Relaxed structures: HfZrO

In HfZrO, a fraction x of the Hf atoms was replaced by Ti. Every composition used one cell of 12 atoms with 4 of these sites, and the atoms and the lattice relaxed.

HfZrO (P3m1), relaxed in PBEsol (our DFT code):
{"group": "P3m1", "cell": {"a": 3.234, "c": 5.089}, "sites": [["Hf", "1b", "1/3", "2/3", 0.0018], ["O", "1c", "2/3", "1/3", 0.2548], ["Zr", "1a", 0, 0, 0.518]]}

HfZrO (P3m1), relaxed in BEEF-vdW (VASP):
{"group": "P3m1", "cell": {"a": 3.252, "c": 5.221}, "sites": [["Hf", "1b", "1/3", "2/3", 0.9956], ["O", "1c", "2/3", "1/3", 0.2529], ["Zr", "1a", 0, 0, 0.526]]}

HfZrO (P3m1), relaxed in HISS+SOC (our DFT code):
{"group": "P3m1", "cell": {"a": 3.218, "c": 5.19}, "sites": [["Hf", "1a", 0, 0, 0.0061], ["O", "1c", "2/3", "1/3", 0.7449], ["Zr", "1b", "1/3", "2/3", 0.4744]]}

HfZrO (P3m1), relaxed in HSE06 (our DFT code):
{"group": "P3m1", "cell": {"a": 3.231, "c": 5.177}, "sites": [["Hf", "1a", 0, 0, 0.0042], ["O", "1c", "2/3", "1/3", 0.7449], ["Zr", "1b", "1/3", "2/3", 0.4764]]}

Hf3TiZr4O4 (P3m1), relaxed in PBEsol (our DFT code):
{"group": "P3m1", "cell": {"a": 6.412, "c": 5.057}, "sites": [["Hf", "3d", 0.0021, 0.5011, 0.0028], ["O", "1c", "2/3", "1/3", 0.2558], ["O", "3d", 0.1613, 0.3225, 0.25], ["Ti", "1a", 0, 0, 0.0079], ["Zr", "1b", "1/3", "2/3", 0.5117], ["Zr", "3d", 0.3305, 0.1653, 0.5215]]}

HfTiZr2O2 (Pm), relaxed in r2SCAN (our DFT code):
{"group": "Pm", "cell": {"a": 5.124, "b": 3.182, "c": 5.493, "beta": 90.18}, "sites": [["Hf", "1b", 0.9991, 0.5, 0.4961], ["O", "1a", 0.2506, 0, 0.6767], ["O", "1b", 0.2465, 0.5, 0.1574], ["Ti", "1a", 0.0004, 0, 0.001], ["Zr", "1a", 0.5214, 0, 0.3315], ["Zr", "1b", 0.5312, 0.5, 0.8372]]}

HfTiZr2O2 (Pm), relaxed in PBEsol (our DFT code):
{"group": "Pm", "cell": {"a": 5.02, "b": 3.182, "c": 5.492, "beta": 90.32}, "sites": [["Hf", "1b", 0.0031, 0.5, 0.4954], ["O", "1a", 0.2508, 0, 0.678], ["O", "1b", 0.2452, 0.5, 0.1561], ["Ti", "1a", 0.0101, 0, 0.0001], ["Zr", "1a", 0.5138, 0, 0.3322], ["Zr", "1b", 0.5262, 0.5, 0.838]]}

HfTiZr2O2 (Pm), relaxed in BEEF-vdW (VASP):
{"group": "Pm", "cell": {"a": 5.157, "b": 3.2, "c": 5.523, "beta": 90.17}, "sites": [["Hf", "1b", 0.999, 0.5, 0.4961], ["O", "1a", 0.2501, 0, 0.6754], ["O", "1b", 0.2462, 0.5, 0.1587], ["Ti", "1a", 0.9979, 0, 0.0011], ["Zr", "1a", 0.5238, 0, 0.3315], ["Zr", "1b", 0.5323, 0.5, 0.8373]]}

HfTiZr2O2 (Pm), relaxed in HISS+SOC (our DFT code):
{"group": "Pm", "cell": {"a": 5.113, "b": 3.159, "c": 5.457, "beta": 90.15}, "sites": [["Hf", "1b", 0.9978, 0.5, 0.4967], ["O", "1a", 0.2526, 0, 0.6772], ["O", "1b", 0.248, 0.5, 0.1567], ["Ti", "1a", 0.9951, 0, 0.0016], ["Zr", "1a", 0.5233, 0, 0.3309], ["Zr", "1b", 0.5323, 0.5, 0.8369]]}

HfTiZr2O2 (Pm), relaxed in HSE06 (our DFT code):
{"group": "Pm", "cell": {"a": 5.101, "b": 3.173, "c": 5.481, "beta": 90.16}, "sites": [["Hf", "1b", 0.9993, 0.5, 0.4964], ["O", "1a", 0.252, 0, 0.6782], ["O", "1b", 0.2474, 0.5, 0.1558], ["Ti", "1a", 0.9986, 0, 0.0012], ["Zr", "1a", 0.521, 0, 0.3312], ["Zr", "1b", 0.531, 0.5, 0.8372]]}

HfTi3Zr4O4 (P3m1), relaxed in PBEsol (our DFT code):
{"group": "P3m1", "cell": {"a": 6.295, "c": 4.979}, "sites": [["Hf", "1c", "2/3", "1/3", 0.0039], ["O", "1b", "1/3", "2/3", 0.2401], ["O", "3d", 0.3224, 0.1612, 0.2461], ["Ti", "3d", 0.168, 0.336, 0.0105], ["Zr", "1a", 0, 0, 0.5307], ["Zr", "3d", 0.0029, 0.5015, 0.518]]}

TiZrO (P3m1), relaxed in r2SCAN (our DFT code):
{"group": "P3m1", "cell": {"a": 3.118, "c": 5.038}, "sites": [["O", "1c", "2/3", "1/3", 0.7574], ["Ti", "1a", 0, 0, 0.9965], ["Zr", "1b", "1/3", "2/3", 0.4716]]}

TiZrO (P3m1), relaxed in PBEsol (our DFT code):
{"group": "P3m1", "cell": {"a": 3.118, "c": 4.934}, "sites": [["O", "1c", "2/3", "1/3", 0.2411], ["Ti", "1b", "1/3", "2/3", 0.011], ["Zr", "1a", 0, 0, 0.5225]]}

TiZrO (P3m1), relaxed in BEEF-vdW (VASP):
{"group": "P3m1", "cell": {"a": 3.139, "c": 5.067}, "sites": [["O", "1c", "2/3", "1/3", 0.2428], ["Ti", "1b", "1/3", "2/3", 0.002], ["Zr", "1a", 0, 0, 0.5298]]}

TiZrO (P3m1), relaxed in HISS+SOC (our DFT code):
{"group": "P3m1", "cell": {"a": 3.091, "c": 5.016}, "sites": [["O", "1c", "2/3", "1/3", 0.2445], ["Ti", "1b", "1/3", "2/3", 0.9995], ["Zr", "1a", 0, 0, 0.5306]]}

TiZrO (P3m1), relaxed in HSE06 (our DFT code):
{"group": "P3m1", "cell": {"a": 3.105, "c": 5.007}, "sites": [["O", "1c", "2/3", "1/3", 0.7565], ["Ti", "1a", 0, 0, 0.9977], ["Zr", "1b", "1/3", "2/3", 0.4712]]}
